EuRh6GeSi3 (P-6m2)

The starting structure is that of LaRh6Ge4 (P-6m2), with La replaced by Eu, and the Ge on one of its sites replaced by Si.

VASP relaxed the atoms and the lattice in PBE+U, with PBE PAW potentials (Si, Ge_d, Rh_pv, Eu), a 520 eV cutoff, Gaussian smearing of 0.1 eV, U = 6 eV on Eu f and 4×4×7 k-points along the computed cell's own vectors. The spins are collinear and spin–orbit coupling is left out, so no moment has an orbital part. An atom's moment is the part within a sphere round it, so the atoms' moments needn't add up to the cell's. In a test, a search of spin orders like the one below ended with antiparallel spins for three in four known antiferromagnets, and with parallel ones for seven in eight ferromagnets.

Computing times, on virtual CPUs of a shared server
Method | k-points | Work | Runs | Total CPU time
PBE+U (VASP) | 4×4×7 | 1 cell of 11 atoms, relaxed | 6 | 31 h
A total includes any relaxation, mostly from another method's geometry, and further runs for band edges, spin states, other properties or references, whose cells and meshes can differ.

The PBE+U formation energy is against the pure elements, each relaxed by the same method, and has no fitted corrections. In a test on known compounds, such values lay typically 0.05 eV per atom from measured enthalpies, and over 0.18 in one case of ten. It doesn't show whether the crystal is stable against other compounds.

The crystal is hexagonal (P-6m2). Its 11-atom cell in POSCAR format:
EuRh6GeSi3
1.0
7.1115 0 0
-3.5558 6.1588 0
0 0 3.8268
Si Ge Rh Eu
3 1 6 1
Direct
0.2025 0.4051 0.5
0.5949 0.7975 0.5
0.2025 0.7975 0.5
0.6667 0.3333 0
0.4645 0.9289 0
0.0711 0.5355 0
0.4645 0.5355 0
0.8028 0.6055 0.5
0.3945 0.1972 0.5
0.8028 0.1972 0.5
0 0 0

Spin moments in μB, in the same order of atoms:
PBE+U: 0.00 0.00 0.00 0.00 −0.01 −0.01 −0.01 −0.02 −0.02 −0.02 6.67

Net spin moment of the 11-atom cell: PBE+U gives 6.95 μB
Formation energy: PBE+U gives −0.792 eV/atom
Volume: PBE+U gives 15.24 Å³ per atom

In PBE+U the state given has parallel spins, and no gap or one of under 0.1 eV. Its spins started with sizes of 7 μB on Eu. The crystal was first relaxed from a start with parallel spins, and two other patterns of signs were then tried at that geometry. The first state is the one given. The nearest other had antiparallel spins that cancel, and lay within 1 meV per atom of Eu of it, above or below. So small a difference leaves the true order open. The relaxation kept the symmetry of the atoms and their starting spins. Any distortions of under 0.02 Å were then averaged out.